Relaxed structures: YOCl

Films of YOCl with (100) faces were cut to different thicknesses. Each has the bulk's composition, and bare surfaces. The in-plane lattice was held at the bulk's, and all atoms relaxed.

YOCl (P4/nmm), relaxed in PBEsol (GPAW):
{"group": "P4/nmm", "origin": 2, "cell": {"a": 3.854, "c": 6.584}, "sites": [["Cl", "2c", 0.25, 0.25, 0.6275], ["O", "2a", 0.25, 0.75, 0], ["Y", "2c", 0.25, 0.25, 0.1684]]}

The (100) surface of YOCl (P4/nmm), 3.9 Å film, relaxed in r2SCAN (VASP):
6
Lattice="3.8937 0 0 0 6.6841 0 0 0 14.9318" pbc="T T F"
Cl 0 3.869 6.011
O 1.947 0.604 6.674
Y 0 1.362 7.355
Y 1.947 5.322 7.577
O 0 6.08 8.258
Cl 1.947 2.815 8.921

The (100) surface of YOCl (P4/nmm), 3.9 Å film, relaxed in PBEsol (GPAW):
6
Lattice="3.8564 0 0 0 6.5709 0 0 0 14.9318" pbc="T T F"
Cl 0 3.813 6.011
O 1.928 0.596 6.673
Y 0 1.347 7.36
Y 1.928 5.224 7.572
O 0 5.975 8.259
Cl 1.928 2.757 8.92

The (100) surface of YOCl (P4/nmm), 5.8 Å film, relaxed in r2SCAN (VASP):
9
Lattice="3.8937 0 0 0 6.6841 0 0 0 16.8636" pbc="T T F"
Cl 0 3.916 6.209
O 1.947 0.23 6.512
Y 0 1.181 6.64
Cl 1.947 2.554 8.432
Y 1.947 5.568 8.432
O 0 6.597 8.432
Y 0 1.181 10.223
O 1.947 0.23 10.351
Cl 0 3.916 10.655

The (100) surface of YOCl (P4/nmm), 5.8 Å film, relaxed in PBEsol (GPAW):
9
Lattice="3.8564 0 0 0 6.5709 0 0 0 16.8636" pbc="T T F"
Cl 0 3.902 6.321
O 1.928 0.209 6.516
Y 0 1.155 6.667
Cl 1.928 2.482 8.432
Y 1.928 5.439 8.432
O 0 6.485 8.432
Y 0 1.155 10.196
O 1.928 0.209 10.347
Cl 0 3.902 10.542

The (100) surface of YOCl (P4/nmm), 7.7 Å film, relaxed in r2SCAN (VASP):
12
Lattice="3.8937 0 0 0 6.6841 0 0 0 18.7953" pbc="T T F"
Cl 0 4.977 6.061
O 1.947 1.199 6.483
Y 0 2.111 6.891
Y 1.947 6.211 7.912
Cl 1.947 3.522 8.251
O 0 0.525 8.482
O 1.947 6.159 10.314
Cl 0 3.162 10.545
Y 0 0.473 10.884
Y 1.947 4.573 11.905
O 0 5.485 12.313
Cl 1.947 1.707 12.734

The (100) surface of YOCl (P4/nmm), 7.7 Å film, relaxed in PBEsol (GPAW):
12
Lattice="3.8564 0 0 0 6.5709 0 0 0 18.7953" pbc="T T F"
Cl 0 4.839 6.107
O 1.928 1.112 6.481
Y 0 2.03 6.879
Y 1.928 6.062 7.94
Cl 1.928 3.385 8.263
O 0 0.496 8.485
O 1.928 6.075 10.31
Cl 0 3.186 10.533
Y 0 0.509 10.856
Y 1.928 4.54 11.917
O 0 5.459 12.315
Cl 1.928 1.732 12.689

The (100) surface of YOCl (P4/nmm), 9.7 Å film, relaxed in r2SCAN (VASP):
15
Lattice="3.8937 0 0 0 6.6841 0 0 0 20.7271" pbc="T T F"
O 1.947 0.304 6.446
Cl 0 4.037 6.392
Y 0 1.233 6.701
Y 1.947 5.526 8.289
O 0 6.609 8.396
Cl 1.947 2.452 8.566
Y 0 0.991 10.364
Cl 0 4.217 10.364
O 1.947 6.581 10.364
Cl 1.947 2.452 12.161
O 0 6.609 12.331
Y 1.947 5.526 12.438
Y 0 1.233 14.027
O 1.947 0.304 14.282
Cl 0 4.037 14.335

The (100) surface of YOCl (P4/nmm), 9.7 Å film, relaxed in PBEsol (GPAW):
15
Lattice="3.8564 0 0 0 6.5709 0 0 0 20.7271" pbc="T T F"
Cl 0 3.978 6.437
O 1.928 0.281 6.485
Y 0 1.212 6.738
Y 1.928 5.422 8.313
O 0 6.501 8.423
Cl 1.928 2.423 8.572
Y 0 1.001 10.364
Cl 0 4.117 10.364
O 1.928 6.47 10.364
Cl 1.928 2.423 12.155
O 0 6.501 12.304
Y 1.928 5.422 12.414
Y 0 1.212 13.989
O 1.928 0.281 14.243
Cl 0 3.978 14.29
